Cu4ZnCdSi2S4Se4 (P1)

This crystal was derived from Cu2ZnSiS2Se2 (C2) by replacing 50% of the Zn by Cd in an ordered pattern.

How was it computed?
r2SCAN: meta-GGA DFT (VASP), gave the structure
HSE06: hybrid DFT (VASP), at the r2SCAN geometry
PBEsol: plane-wave DFT (Quantum ESPRESSO), relaxed for itself

Computing times, on virtual CPUs of a shared AMD EPYC server
Method | k-points | One run
r2SCAN (VASP) | 4×4×4 | not given
r2SCAN (GPAW) | 4×4×4 | 45 min on 8 CPUs
PBEsol (Quantum ESPRESSO) | 4×4×4 | not given
mBJ (VASP) | 4×4×4 | not given
SCAN+rVV10 (VASP) | 4×4×4 | not given
HSE06 (VASP) | 3×3×2 | not given
B3LYP (VASP) | 3×3×2 | not given
One run is the wall time to compute the 16-atom cell from scratch, at fixed geometry with those k-points, plus any analysis of its bands, orbitals and charges, which differs between methods.

The formation energy's elemental references include the S8 molecule.

Where are the atoms?
Triclinic, P1 (No. 1), with a = 6.574 Å, b = 6.631 Å, c = 7.752 Å, α = 89.5°, β = 89.6°, γ = 71.8°
Si (0.739, 0.252, 0.243), (0.247, 0.762, 0.744)
S (0.395, 0.346, 0.249), (0.900, 0.864, 0.749), (0.867, 0.368, 0.016), (0.379, 0.881, 0.528)
Cu (0.773, 0.726, 0.980), (0.260, 0.241, 0.492), (0.231, 0.269, 0.012), (0.744, 0.758, 0.521)
Cd (0.256, 0.749, 0.254)
Zn (0.753, 0.244, 0.755)
Se (0.354, 0.396, 0.750), (0.836, 0.890, 0.248), (0.386, 0.888, 0.971), (0.873, 0.376, 0.482)

What does the calculation predict?
Property | r2SCAN | HSE06 | PBEsol
Band gap (eV) | 1.13 | 1.97 | 0.71
Formation energy (eV/atom) | −0.565 | n/a | −0.462
Volume per atom (Å³) | 20.06 | n/a | 19.62
Harmonic-mean electron mass (m_e) | 0.176 | n/a | 0.127

In r2SCAN the gap is direct in this ordered cell; the valence edge is mainly Cu d.

What is known of its stability?
At 0 K, the machine-learned potential PET-MAD-S 1.6+D3(BJ) finds no imaginary vibration in a supercell of 64 atoms. Its r2SCAN energy of mixing from Cu2ZnSiS2Se2 and Cu2CdSiS2Se2 in the C2 structure is +6 meV/atom.